Crystal record: Ag2Co3 (R-3m)

Ag2Co3 was built from Ag2Cu3 (R-3m; itself made from Cu by substitution) by replacing Cu by Co.

We optimised the atoms and lattice with plane-wave PBEsol in VASP, keeping the symmetry. We then ran r2SCAN (VASP) on the result. For comparison we relaxed it with the machine-learned potential MACE-MPA-0.

Computing times, on virtual CPUs of a shared AMD EPYC server
Method | k-points | One run
PBEsol (VASP) | 15×15×15 | 2.9 min on 8 CPUs
r2SCAN (VASP) | 15×15×15 | 17 min on 8 CPUs
MACE-MPA-0 | n/a | under 1 s on 1 CPU
One run is the wall time to compute the 5-atom cell from scratch, at fixed geometry with those k-points, plus any analysis of its bands, orbitals and charges, which differs between methods.

The density of states is a broadened average over interpolated bands, and can be 20% or more from the value at the Fermi level itself. The spins were started parallel, and another order may lie lower.

data_Ag2Co3
_symmetry_space_group_name_H-M 'R-3m'
_symmetry_Int_Tables_number 166
_cell_length_a 2.646
_cell_length_b 2.646
_cell_length_c 32.222
_cell_angle_alpha 90
_cell_angle_beta 90
_cell_angle_gamma 120
loop_
_atom_site_label
_atom_site_fract_x
_atom_site_fract_y
_atom_site_fract_z
Co1 0 0 0.3911
Co2 0 0 0
Ag1 0 0 0.2054

Formation energy (eV/atom): PBEsol gives 0.265, MACE-MPA-0 gives 0.260
Spin moment per atom (μB): PBEsol gives 1.00, r2SCAN gives 1.09
Volume per atom (Å³): PBEsol gives 13.03, MACE-MPA-0 gives 13.89
Bulk modulus (GPa): MACE-MPA-0 gives 126
Density of states at E_F (states/eV per atom): PBEsol gives 0.87, r2SCAN gives 0.66

It has no band gap in PBEsol, and the states at the Fermi level are mainly Co d.

At 0 K, MACE-MPA-0 finds no imaginary vibration in a supercell of 80 atoms. In PBEsol it is unstable against its elements.